Computed properties of Pb2Ge3HgTe6 (C2/m)

Pb2Ge3HgTe6 was derived from Pb2Sn3HgTe6 (C2/m) by replacing Sn by Ge.

How was it computed?
VASP relaxed the cell in r2SCAN, with PBE PAW potentials (Ge_d, Te, Hg, Pb_d), a 500 eV cutoff, Gaussian smearing of 0.1 eV. A copy was also relaxed with PBEsol (VASP) and the machine-learned potential PET-OMAD-S.

Computing times, on virtual CPUs of a shared Intel Xeon server
Method | k-points | One run
r2SCAN (VASP) | 7×4×7 | not given
r2SCAN (GPAW) | 7×4×7 | 12 min on 8 CPUs
PBEsol (VASP) | 7×4×7 | not given
TASK (VASP) | 7×4×7 | not given
HSE06 (VASP) | 8×4×8 | not given
PET-OMAD-S | n/a | under 1 s on 1 CPU
One run is the wall time to compute the 12-atom cell from scratch, at fixed geometry with those k-points, plus any analysis of its bands, orbitals and charges, which differs between methods. HSE06 (VASP) takes its exact exchange from every second k-point along each axis.

The density of states is a broadened average over interpolated bands, and can be 20% or more from the value at the Fermi level itself.

Where are the atoms?
data_Pb2Ge3HgTe6
_symmetry_space_group_name_H-M 'C2/m'
_symmetry_Int_Tables_number 12
_cell_length_a 19.38
_cell_length_b 4.362
_cell_length_c 8.671
_cell_angle_alpha 90
_cell_angle_beta 103.82
_cell_angle_gamma 90
loop_
_atom_site_label
_atom_site_fract_x
_atom_site_fract_y
_atom_site_fract_z
Ge1 0 0 0.5
Ge2 0.3278 0 0.1597
Te1 0.1597 0 0.5999
Te2 0.1743 0 0.0719
Te3 0.4964 0 0.2527
Hg1 0 0 0
Pb1 0.3352 0 0.6637

What is known of its stability?
At 0 K, PET-OMAD-S finds no imaginary vibration in a supercell of 24 atoms.

What does the calculation predict?
Method | Formation energy (eV/atom) | Volume per atom (Å³) | Bulk modulus (GPa) | Density of states within 0.4 eV of E_F (states/eV per atom)
r2SCAN | −0.152 | 29.66 | n/a | 0.29
PBEsol | −0.153 | 28.43 | n/a | 0.31
PET-OMAD-S | −0.163 | 28.41 | 48 | n/a

It has no band gap in r2SCAN, and the states at the Fermi level are mainly Te p. It has none in HSE06 either.